Magnetic moments of RbSrMnO3 (Cmce)

The starting structure is that of KBaFeO3 (Cmce), with Fe replaced by Mn, Ba replaced by Sr, and K replaced by Rb.

VASP relaxed the atoms and the lattice in PBE+U, with PBE PAW potentials (O, Mn_pv, Rb_sv, Sr_sv), a 520 eV cutoff, Gaussian smearing of 0.05 eV, U = 3.9 eV on Mn d and 5×5×2 k-points along the computed cell's own vectors. r2SCAN was run once at that geometry, with no U, from the same starting spins. The spins are collinear and spin–orbit coupling is left out, so no moment has an orbital part. An atom's moment is the part within a sphere round it, so the atoms' moments needn't add up to the cell's. In a test, such moments on V to Ni lay typically 0.2 to 0.4 μB from measured ordered moments. In a test, a search of spin orders like the one below ended with antiparallel spins for three in four known antiferromagnets, and with parallel ones for seven in eight ferromagnets.

Computing times, on virtual CPUs of a shared Intel Xeon server
Method | k-points | Work | Runs | Total CPU time
PBE+U (VASP) | 5×5×2 | 1 cell of 24 atoms, relaxed | 5 | 5.3 h
r2SCAN (VASP) | 5×5×2 | 1 cell of 24 atoms, fixed geometry | 1 | 2.6 h
A total includes any relaxation, mostly from another method's geometry, and further runs for band edges, spin states, other properties or references, whose cells and meshes can differ.

A machine-learned potential finds that the relaxed structure, once disturbed, distorts and gains about 21 meV per atom or more. The PBE+U formation energy is against the pure elements, each relaxed by the same method but with no U on Mn. It includes the fitted corrections of Wang et al. (2021) that the Materials Project uses: −0.687 eV for each O and −1.668 eV for each Mn. In a test on known compounds, such values lay typically 0.05 eV per atom from measured enthalpies, and over 0.18 in one case of ten. It doesn't show whether the crystal is stable against other compounds.

Net spin moment of the 24-atom cell: PBE+U gives 16.00 μB, r2SCAN gives 16.00 μB
Formation energy: PBE+U gives −2.218 eV/atom
Volume: PBE+U gives 17.66 Å³ per atom

In PBE+U the state given has parallel spins, and a gap at the computed k-points. Its spins started with sizes of 5 μB on Mn. The crystal was first relaxed from a start with parallel spins, and two other patterns of signs were then tried at that geometry. The first state is the one given. The nearest other had antiparallel spins that cancel, and lay within 1 meV per atom of Mn of it, above or below. So small a difference leaves the true order open. The relaxation kept the symmetry of the atoms and their starting spins. Any distortions of under 0.02 Å were then averaged out.

The crystal is orthorhombic, Cmce (No. 64), with a = 5.918 Å, b = 11.413 Å, c = 12.549 Å. These and the sites are of the conventional cell, and the computed one has 24 atoms.

Element | Site | Position | Spin moment in PBE+U (μB) | Spin moment in r2SCAN (μB)
O | 8e | 1/4, 0.2029, 1/4 | 0.05 | 0.05
O | 8f | 0, 0.4235, 0.1129 | −0.01 | 0.06
O | 8f | 0, 0.1808, 0.0359 | −0.05 | 0.02
Mn | 8f | 0, 0.2659, 0.1599 | 3.82 | 3.63
Rb | 8f | 0, 0.4620, 0.3546 | 0.00 | 0.00
Sr | 8f | 0, 0.1407, 0.4176 | 0.00 | 0.00